Relaxed structures: BaPdAgBiSb

Hydrostatic pressure was applied to BaPdAgBiSb. The atoms and the lattice relaxed at each pressure.

BaPdAgBiSb (Pma2), relaxed in r2SCAN (VASP):
{"group": "Pma2", "cell": {"a": 6.897, "b": 11.235, "c": 6.909}, "sites": [["Ag", "2a", 0, 0, 0.5237], ["Ag", "2a", 0, 0, 0.9761], ["Ba", "2c", 0.25, 0.2529, 0.7476], ["Ba", "2c", 0.25, 0.7533, 0.2518], ["Bi", "2b", 0, 0.5, 0.0008], ["Bi", "2c", 0.25, 0.1358, 0.2503], ["Pd", "2c", 0.25, 0.3849, 0.2658], ["Pd", "2c", 0.25, 0.6169, 0.7347], ["Sb", "2b", 0, 0.5, 0.4998], ["Sb", "2c", 0.25, 0.8541, 0.7494]]}

BaPdAgBiSb (Pma2), relaxed in PBEsol (VASP):
{"group": "Pma2", "cell": {"a": 6.804, "b": 11.098, "c": 6.822}, "sites": [["Ag", "2a", 0, 0, 0.5238], ["Ag", "2a", 0, 0, 0.9761], ["Ba", "2c", 0.25, 0.2533, 0.7474], ["Ba", "2c", 0.25, 0.7529, 0.2521], ["Bi", "2b", 0, 0.5, 0.001], ["Bi", "2c", 0.25, 0.1339, 0.2502], ["Pd", "2c", 0.25, 0.3822, 0.2648], ["Pd", "2c", 0.25, 0.6183, 0.7355], ["Sb", "2b", 0, 0.5, 0.4994], ["Sb", "2c", 0.25, 0.8549, 0.7496]]}

BaPdAgBiSb (Pma2), at 1.5 GPa, relaxed in r2SCAN (VASP):
{"group": "Pma2", "cell": {"a": 6.842, "b": 11.157, "c": 6.856}, "sites": [["Ag", "2a", 0, 0, 0.5227], ["Ag", "2a", 0, 0, 0.9771], ["Ba", "2c", 0.25, 0.2527, 0.748], ["Ba", "2c", 0.25, 0.7533, 0.2516], ["Bi", "2b", 0, 0.5, 0.0008], ["Bi", "2c", 0.25, 0.1355, 0.2502], ["Pd", "2c", 0.25, 0.3838, 0.2653], ["Pd", "2c", 0.25, 0.6175, 0.7351], ["Sb", "2b", 0, 0.5, 0.4997], ["Sb", "2c", 0.25, 0.8545, 0.7495]]}

BaPdAgBiSb (Pma2), at 1.5 GPa, relaxed in PBEsol (VASP):
{"group": "Pma2", "cell": {"a": 6.753, "b": 11.03, "c": 6.772}, "sites": [["Ag", "2a", 0, 0, 0.523], ["Ag", "2a", 0, 0, 0.9769], ["Ba", "2c", 0.25, 0.2531, 0.7478], ["Ba", "2c", 0.25, 0.7528, 0.2518], ["Bi", "2b", 0, 0.5, 0.001], ["Bi", "2c", 0.25, 0.1337, 0.2502], ["Pd", "2c", 0.25, 0.3813, 0.2644], ["Pd", "2c", 0.25, 0.6189, 0.7359], ["Sb", "2b", 0, 0.5, 0.4993], ["Sb", "2c", 0.25, 0.8552, 0.7497]]}

BaPdAgBiSb (Pma2), at 3 GPa, relaxed in r2SCAN (VASP):
{"group": "Pma2", "cell": {"a": 6.793, "b": 11.09, "c": 6.808}, "sites": [["Ag", "2a", 0, 0, 0.5221], ["Ag", "2a", 0, 0, 0.9778], ["Ba", "2c", 0.25, 0.2525, 0.7482], ["Ba", "2c", 0.25, 0.7532, 0.2514], ["Bi", "2b", 0, 0.5, 0.0008], ["Bi", "2c", 0.25, 0.1351, 0.2502], ["Pd", "2c", 0.25, 0.3829, 0.2649], ["Pd", "2c", 0.25, 0.6181, 0.7354], ["Sb", "2b", 0, 0.5, 0.4996], ["Sb", "2c", 0.25, 0.8548, 0.7496]]}

BaPdAgBiSb (Pma2), at 3 GPa, relaxed in PBEsol (VASP):
{"group": "Pma2", "cell": {"a": 6.705, "b": 10.972, "c": 6.725}, "sites": [["Ag", "2a", 0, 0, 0.5224], ["Ag", "2a", 0, 0, 0.9776], ["Ba", "2c", 0.25, 0.253, 0.748], ["Ba", "2c", 0.25, 0.7527, 0.2516], ["Bi", "2b", 0, 0.5, 0.001], ["Bi", "2c", 0.25, 0.1335, 0.2501], ["Pd", "2c", 0.25, 0.3804, 0.2641], ["Pd", "2c", 0.25, 0.6195, 0.7362], ["Sb", "2b", 0, 0.5, 0.4993], ["Sb", "2c", 0.25, 0.8554, 0.7498]]}

BaPdAgBiSb (Pma2), at 4.5 GPa, relaxed in r2SCAN (VASP):
{"group": "Pma2", "cell": {"a": 6.746, "b": 11.032, "c": 6.763}, "sites": [["Ag", "2a", 0, 0, 0.5216], ["Ag", "2a", 0, 0, 0.9783], ["Ba", "2c", 0.25, 0.2524, 0.7485], ["Ba", "2c", 0.25, 0.7531, 0.2512], ["Bi", "2b", 0, 0.5, 0.0008], ["Bi", "2c", 0.25, 0.1348, 0.2501], ["Pd", "2c", 0.25, 0.3821, 0.2645], ["Pd", "2c", 0.25, 0.6187, 0.7358], ["Sb", "2b", 0, 0.5, 0.4995], ["Sb", "2c", 0.25, 0.8551, 0.7496]]}

BaPdAgBiSb (Pma2), at 4.5 GPa, relaxed in PBEsol (VASP):
{"group": "Pma2", "cell": {"a": 6.661, "b": 10.922, "c": 6.682}, "sites": [["Ag", "2a", 0, 0, 0.5218], ["Ag", "2a", 0, 0, 0.9782], ["Ba", "2c", 0.25, 0.2529, 0.7482], ["Ba", "2c", 0.25, 0.7526, 0.2515], ["Bi", "2b", 0, 0.5, 0.001], ["Bi", "2c", 0.25, 0.1334, 0.2501], ["Pd", "2c", 0.25, 0.3797, 0.2638], ["Pd", "2c", 0.25, 0.62, 0.7364], ["Sb", "2b", 0, 0.5, 0.4992], ["Sb", "2c", 0.25, 0.8557, 0.7498]]}

BaPdAgBiSb (Pma2), at 6 GPa, relaxed in r2SCAN (VASP):
{"group": "Pma2", "cell": {"a": 6.705, "b": 10.979, "c": 6.722}, "sites": [["Ag", "2a", 0, 0, 0.5211], ["Ag", "2a", 0, 0, 0.9788], ["Ba", "2c", 0.25, 0.2523, 0.7486], ["Ba", "2c", 0.25, 0.753, 0.2511], ["Bi", "2b", 0, 0.5, 0.0008], ["Bi", "2c", 0.25, 0.1346, 0.2501], ["Pd", "2c", 0.25, 0.3813, 0.2643], ["Pd", "2c", 0.25, 0.6192, 0.736], ["Sb", "2b", 0, 0.5, 0.4995], ["Sb", "2c", 0.25, 0.8553, 0.7497]]}

BaPdAgBiSb (Pma2), at 6 GPa, relaxed in PBEsol (VASP):
{"group": "Pma2", "cell": {"a": 6.622, "b": 10.871, "c": 6.644}, "sites": [["Ag", "2a", 0, 0, 0.5213], ["Ag", "2a", 0, 0, 0.9787], ["Ba", "2c", 0.25, 0.2528, 0.7484], ["Ba", "2c", 0.25, 0.7524, 0.2513], ["Bi", "2b", 0, 0.5, 0.001], ["Bi", "2c", 0.25, 0.1333, 0.25], ["Pd", "2c", 0.25, 0.3792, 0.2635], ["Pd", "2c", 0.25, 0.6205, 0.7367], ["Sb", "2b", 0, 0.5, 0.4992], ["Sb", "2c", 0.25, 0.8559, 0.7499]]}
